Hexagonal NaIr3B from first principles

NaIr3B was modelled from NaPt3B (P6/mmm) by replacing Pt by Ir.

r2SCAN: meta-GGA DFT (our DFT code), gave the structure
HSE06: hybrid DFT (our DFT code), relaxed for itself
PBEsol: plane-wave DFT (our DFT code), relaxed for itself
PET-OMAD-S: machine-learned potential, relaxed for itself

Computing times, on virtual CPUs of a shared AMD EPYC server
Method | k-points | One run
r2SCAN (our DFT code) | 7×7×6 | 52 s on 1 CPU
r2SCAN (GPAW) | 7×7×6 | not given
PBEsol (our DFT code) | 7×7×6 | 21 s on 1 CPU
r2SCAN+SOC (our DFT code) | 7×7×6 | 77 s on 1 CPU
mBEEF (VASP) | 7×7×6 | not given
HSE06 (our DFT code) | 7×7×6 | 33 s on 8 CPUs
PET-OMAD-S | n/a | under 1 s on 1 CPU
One run is the wall time to compute the 10-atom cell from scratch, at fixed geometry with those k-points, plus any analysis of its bands, orbitals and charges, which differs between methods.

A machine-learned potential finds that this structure, once disturbed, distorts and gains at least 68 meV per atom. HSE06 tends to make a metal's bands too wide and its moments too large, so a GGA is often nearer to measurement. The density of states is a broadened average over interpolated bands, and can be 20% or more from the value at the Fermi level itself.

data_NaIr3B
_symmetry_space_group_name_H-M 'P6/mmm'
_symmetry_Int_Tables_number 191
_cell_length_a 5.484
_cell_length_b 5.484
_cell_length_c 5.419
_cell_angle_alpha 90
_cell_angle_beta 90
_cell_angle_gamma 120
loop_
_atom_site_label
_atom_site_fract_x
_atom_site_fract_y
_atom_site_fract_z
B1 0.3333 0.6667 0
Na1 0 0 0
Na2 0 0 0.5
Ir1 0 0.5 0.2647

At 0 K, PET-OMAD-S finds no imaginary vibration in a supercell of 80 atoms.

Property | r2SCAN | HSE06 | PBEsol | PET-OMAD-S
Formation energy (eV/atom) | −0.018 | 0.029 | 0.076 | 0.047
Volume per atom (Å³) | 14.11 | 13.98 | 13.97 | 13.96
Bulk modulus (GPa) | n/a | n/a | n/a | 211
Density of states at E_F (states/eV per atom) | 0.80 | 0.61 | 0.87 | n/a

It has no band gap in r2SCAN, and the states at the Fermi level are mainly Ir d. It has none in HSE06 either.